W2HfSi6 (C2/m)

W2HfSi6 was derived from W2MoSi6 (C2/m; itself made from WSi2 by substitution) by replacing Mo by Hf.

Quantum ESPRESSO relaxed the cell in PBE, with GBRV 1.5 ultrasoft PBE pseudopotentials, cutoffs of 50 Ry for the orbitals and 400 Ry for the density, and Gaussian smearing of 0.1 eV. A copy was also relaxed with the machine-learned potential PET-OMat-S.

Computing times, on virtual CPUs of a shared server
Method | k-points | One run
PBE (Quantum ESPRESSO) | 10×10×3 | 4.2 min on 8 CPUs
PET-OMat-S | n/a | under 1 s on 1 CPU
One run is the wall time to compute the 9-atom cell from scratch, at fixed geometry with those k-points, plus any analysis of its bands, orbitals and charges, which differs between methods.

The density of states is a broadened average over interpolated bands, and can be 20% or more from the value at the Fermi level itself.

Property | Method and value
Formation energy (eV/atom) | PBE gives −0.333, PET-OMat-S gives −0.317
Volume per atom (Å³) | PBE gives 14.55, PET-OMat-S gives 14.53
Bulk modulus (GPa) | PET-OMat-S gives 172
Density of states at E_F (states/eV per atom) | PBE gives 0.22

It has no band gap in PBE, and the states at the Fermi level are mainly W d, Si p and Hf d.

At 0 K, PET-OMat-S finds no imaginary vibration in a supercell of 36 atoms.

{"space_group": "C2/m (No. 12)", "abc_angstrom": [8.657, 3.26, 9.993], "angles": [90, 111.73, 90], "sites": [["Si", "4i", 0.3331, 0, 0.4448], ["Si", "4i", 0.6673, 0, 0.2307], ["Si", "4i", 0.3396, 0, 0.1322], ["Hf", "2a", 0, 0, 0], ["W", "4i", 0.0022, 0, 0.3414]]}